Relaxed structures: Ni2ZnAl2

One point defect at a time was put into Ni2ZnAl2: Al vacancy; Ni vacancy. The perfect cell has 30 atoms. Its lattice was held, and the atoms relaxed.

Ni2ZnAl2 (P-3m1), relaxed in PBEsol:
{"group": "P-3m1", "cell": {"a": 3.992, "c": 4.871}, "sites": [["Al", "2d", "1/3", "2/3", 0.652], ["Ni", "2d", "1/3", "2/3", 0.1508], ["Zn", "1a", 0, 0, 0]]}

A neutral Al vacancy in Ni2ZnAl2 (P-3m1), 30-atom cell, relaxed in r2SCAN:
{"group": "P31m", "cell": {"a": 6.928, "c": 9.753}, "sites": [["Al", "1a", 0, 0, 0.8235], ["Al", "2b", "1/3", "2/3", 0.3257], ["Al", "2b", "1/3", "2/3", 0.8268], ["Al", "3c", 0, 0.3264, 0.1769], ["Al", "3c", 0, 0.3339, 0.6737], ["Ni", "1a", 0, 0, 0.068], ["Ni", "1a", 0, 0, 0.5721], ["Ni", "2b", "1/3", "2/3", 0.0765], ["Ni", "2b", "1/3", "2/3", 0.5762], ["Ni", "3c", 0, 0.3317, 0.9248], ["Ni", "3c", 0, 0.3364, 0.4256], ["Zn", "3c", 0, 0.665, 0.0033], ["Zn", "3c", 0, 0.6691, 0.4957]]}

A neutral Al vacancy in Ni2ZnAl2 (P-3m1), 30-atom cell, relaxed in PBEsol:
{"group": "P31m", "cell": {"a": 6.914, "c": 9.742}, "sites": [["Al", "1a", 0, 0, 0.8223], ["Al", "2b", "1/3", "2/3", 0.3258], ["Al", "2b", "1/3", "2/3", 0.8272], ["Al", "3c", 0, 0.3223, 0.1778], ["Al", "3c", 0, 0.334, 0.6737], ["Ni", "1a", 0, 0, 0.0659], ["Ni", "1a", 0, 0, 0.5708], ["Ni", "2b", "1/3", "2/3", 0.0769], ["Ni", "2b", "1/3", "2/3", 0.576], ["Ni", "3c", 0, 0.3315, 0.9253], ["Ni", "3c", 0, 0.336, 0.4261], ["Zn", "3c", 0, 0.6644, 0.0031], ["Zn", "3c", 0, 0.6691, 0.4951]]}

A neutral Ni vacancy in Ni2ZnAl2 (P-3m1), 30-atom cell, relaxed in r2SCAN:
{"group": "P31m", "cell": {"a": 6.928, "c": 9.753}, "sites": [["Al", "1a", 0, 0, 0.3309], ["Al", "1a", 0, 0, 0.8352], ["Al", "2b", "1/3", "2/3", 0.3266], ["Al", "2b", "1/3", "2/3", 0.8241], ["Al", "3c", 0, 0.3305, 0.6732], ["Al", "3c", 0, 0.3496, 0.1727], ["Ni", "1a", 0, 0, 0.5789], ["Ni", "2b", "1/3", "2/3", 0.0733], ["Ni", "2b", "1/3", "2/3", 0.5748], ["Ni", "3c", 0, 0.331, 0.4208], ["Ni", "3c", 0, 0.3403, 0.9239], ["Zn", "3c", 0, 0.6652, 0.5007], ["Zn", "3c", 0, 0.6822, 0.0027]]}

A neutral Ni vacancy in Ni2ZnAl2 (P-3m1), 30-atom cell, relaxed in PBEsol:
{"group": "P31m", "cell": {"a": 6.914, "c": 9.742}, "sites": [["Al", "1a", 0, 0, 0.3289], ["Al", "1a", 0, 0, 0.8362], ["Al", "2b", "1/3", "2/3", 0.3263], ["Al", "2b", "1/3", "2/3", 0.824], ["Al", "3c", 0, 0.3305, 0.6731], ["Al", "3c", 0, 0.3467, 0.1724], ["Ni", "1a", 0, 0, 0.5781], ["Ni", "2b", "1/3", "2/3", 0.0729], ["Ni", "2b", "1/3", "2/3", 0.5744], ["Ni", "3c", 0, 0.3311, 0.4214], ["Ni", "3c", 0, 0.3416, 0.9238], ["Zn", "3c", 0, 0.6654, 0.5004], ["Zn", "3c", 0, 0.6835, 0.0043]]}
